Cu4ZrSnS6 (Cm)

Cu4ZrSnS6 was derived from Cu2SnS3 (Imm2) by replacing 50% of the Sn by Zr in an ordered pattern.

We optimised the atoms and lattice with plane-wave r2SCAN in VASP, keeping the symmetry. We then ran the hybrid HSE06 (VASP) on the result. For comparison we relaxed it with PBEsol (GPAW) and the machine-learned potential PET-MAD-S 1.6.

Computing times, on virtual CPUs of a shared Intel Xeon server
Method | k-points | One run
r2SCAN (VASP) | 5×6×6 | not given
r2SCAN (GPAW) | 5×6×6 | 8.5 min on 8 CPUs
PBEsol (GPAW) | 5×6×6 | 3.6 min on 8 CPUs
OFR2 (VASP) | 5×6×6 | not given
HSE06 (VASP) | 6×6×6 | not given
PET-MAD-S 1.6 | n/a | under 1 s on 1 CPU
One run is the wall time to compute the 12-atom cell from scratch, at fixed geometry with those k-points, plus any analysis of its bands, orbitals and charges, which differs between methods. HSE06 (VASP) takes its exact exchange from every second k-point along each axis.

The formation energy's elemental references include the S8 molecule.

The crystal is monoclinic (Cm). Its primitive cell in POSCAR format:
Cu4ZrSnS6
1.0
3.9131 0 -5.3619
3.9416 0 5.3823
1.9708 -5.6687 2.6912
S Cu Zr Sn
6 4 1 1
Direct
0.1263 0.389 0
0.6141 0.873 0
0.1359 0.6909 0.341
0.6385 0.1832 0.3546
0.1359 0.0319 0.659
0.6385 0.5378 0.6454
0.4973 0.1718 0.6606
0.001 0.6737 0.6518
0.001 0.3255 0.3482
0.4973 0.8323 0.3394
0.0076 0.9965 0
0.5169 0.4838 0

Zr has 4 S at 2.40 to 2.50 Å; Cu has 4 S at 2.29 to 2.35 Å; Sn has 4 S at 2.40 to 2.48 Å.

Method | Band gap (eV) | Formation energy (eV/atom) | Volume per atom (Å³) | Bulk modulus (GPa)
r2SCAN | 0.27 | −0.691 | 19.93 | n/a
HSE06 | 1.05 | n/a | n/a | n/a
PBEsol | 0.05 | −0.588 | 19.51 | n/a
PET-MAD-S 1.6 | n/a | −0.700 | 19.84 | 74

The r2SCAN gap is so narrow that the bands may be crossed or inverted.

At 0 K, PET-MAD-S 1.6 finds no imaginary vibration at the zone centre.